Relaxed structures: HfZrO4

Biaxial strain was applied to HfZrO4 in the (010) plane. Positive strain is tensile. Indices refer to the conventional cell of the ordered crystal (Pc). The atoms and the rest of the lattice relaxed, so that the only stress is the imposed one.

HfZrO4 (Pc), +0.75% biaxial strain in the (010) plane, relaxed in PBE (VASP):
{"group": "Pc", "cell": {"a": 5.114, "b": 5.268, "c": 5.143, "beta": 90.4}, "sites": [["Hf", "2a", 0.2679, 0.2821, 0.7614], ["O", "2a", 0.0654, 0.3883, 0.1091], ["O", "2a", 0.4623, 0.0223, 0.0137], ["O", "2a", 0.5316, 0.4772, 0.5112], ["O", "2a", 0.9358, 0.1147, 0.618], ["Zr", "2a", 0.737, 0.2198, 0.2606]]}

HfZrO4 (Pc), +1.5% biaxial strain in the (010) plane, relaxed in PBE (VASP):
{"group": "Pc", "cell": {"a": 5.152, "b": 5.242, "c": 5.181, "beta": 90.4}, "sites": [["Hf", "2a", 0.2674, 0.2816, 0.762], ["O", "2a", 0.0641, 0.3894, 0.107], ["O", "2a", 0.4635, 0.023, 0.0151], ["O", "2a", 0.5303, 0.4766, 0.5123], ["O", "2a", 0.9371, 0.1136, 0.6163], ["Zr", "2a", 0.7377, 0.2204, 0.2612]]}

HfZrO4 (Pc), +2.25% biaxial strain in the (010) plane, relaxed in PBE (VASP):
{"group": "Pc", "cell": {"a": 5.19, "b": 5.216, "c": 5.22, "beta": 90.4}, "sites": [["Hf", "2a", 0.733, 0.2813, 0.2376], ["O", "2a", 0.0621, 0.1127, 0.3848], ["O", "2a", 0.4707, 0.4764, 0.4869], ["O", "2a", 0.5357, 0.0233, 0.9838], ["O", "2a", 0.9367, 0.3903, 0.8945], ["Zr", "2a", 0.2618, 0.2208, 0.7384]]}

HfZrO4 (Pc), +2.25% biaxial strain in the (010) plane, other dimensions held, relaxed in PBE (VASP):
{"group": "Pc", "cell": {"a": 5.19, "b": 5.294, "c": 5.22, "beta": 90.4}, "sites": [["Hf", "2a", 0.2658, 0.2821, 0.7648], ["O", "2a", 0.06, 0.3912, 0.1043], ["O", "2a", 0.4681, 0.0303, 0.0152], ["O", "2a", 0.5257, 0.4696, 0.5127], ["O", "2a", 0.9414, 0.1117, 0.6133], ["Zr", "2a", 0.7389, 0.2202, 0.2638]]}
